LiFe2IO6 (R3)

This crystal was derived from LiNi2IO6 (R3) by replacing Ni by Fe.

HSE06: hybrid DFT (our DFT code), gave the structure
r2SCAN: meta-GGA DFT (our DFT code), relaxed for itself

Computing times, on virtual CPUs of a shared AMD EPYC server
Method | k-points | One run
HSE06 (our DFT code) | 3×3×3 | 1.7 min on 1 CPU
r2SCAN (our DFT code) | 8×8×8 | 3.7 min on 1 CPU
r2SCAN+rVV10 (our DFT code) | 8×8×8 | 2 min on 1 CPU
CAM-B3LYP (our DFT code) | 3×3×3 | 96 s on 1 CPU
RPA@r2SCAN (VASP) | n/a | not given
PBEsol+DMFT (w2dynamics) | 8×8×8 | not given
One run is the wall time to compute the 10-atom cell from scratch, at fixed geometry with those k-points, plus any analysis of its bands, orbitals and charges, which differs between methods. Semilocal runs correct the energies, forces and stresses of HSE06 (our DFT code) and CAM-B3LYP (our DFT code) for a coarse k-mesh, and a single run's time leaves them out. The RPA's time for a cell covers about twenty starts of its program, on the primitive cell and several k-meshes, which count as one run. DMFT's k-points and times are for primitive cells, which can have fewer atoms, and one run covers its bands and all the iterations of its loop.

Spin-orbit coupling is left out of the properties listed below, though the crystal holds I. The formation energy's elemental references include the I2 molecule. The HSE06 k-mesh is coarse, which can put its gap about 0.05 eV off. Bulk LiFe2IO6 was computed with one antiparallel order, which can lower its symmetry. At its relaxed geometry under PBEsol, the parallel order ends about 355 meV per magnetic atom higher, and no other order was tried.

The crystal is trigonal (R3). Its primitive cell in extended XYZ format, in Å:
10
Lattice="2.6797 1.5471 4.6241 -2.6797 1.5471 4.6241 0 -3.0943 4.6241" pbc="T T T"
Li 0 0 13.732
O -1.095 -1.77 7.508
O -0.985 1.834 7.508
O 2.081 -0.063 7.508
O 0.898 -1.184 5.366
O -1.474 -0.186 5.366
O 0.576 1.37 5.366
Fe 0 0 11.008
Fe 0 0 3.632
I 0 0 6.559

Property | HSE06 | r2SCAN
Band gap (eV) | 3.12 | 1.62
Formation energy (eV/atom) | −1.203 | −1.246
Volume per atom (Å³) | 11.50 | 11.41
Harmonic-mean hole mass (m_e) | n/a | 1.41

CAM-B3LYP typically makes a semiconductor's gap 2.5 eV too wide. The hybrid CAM-B3LYP in our DFT code disagrees on the band gap, giving 6.19 eV. LDA in the program VASP disagrees on the band gap, giving 0.52 eV. Dynamical mean-field theory (PBEsol+DMFT in w2dynamics; U = 7.2 eV and J = 0.82 eV on Fe d; a static U of 3 eV on I p and 8 eV on O p) describes the paramagnet at 600 K. Such results depend on U and J, and a gap is typically 0.6 eV off. The paramagnet is an insulator, whose states are 44% Fe d just below the gap and 51% just above. It has a gap of about 3.6 eV and unscreened d moments of up to 4.7 μB.

At 0 K, HSE06 finds no imaginary vibration at the zone centre, though the hybrid CAM-B3LYP in our DFT code finds it unstable, with imaginary vibration at the zone centre (down to 65i cm⁻¹). The RPA's numerical error is about 5 meV per atom in a crystal with a clear gap and 15 in one without (40 in a magnetic metal), or at times three times that, so it doesn't resolve smaller differences. Its formation energies count from magnetic elements whose own energies can be 0.1 to 0.2 eV per atom off. In RPA@r2SCAN (VASP), at the HSE06 geometry, this crystal's formation energy from the elements is −1.234 eV/atom.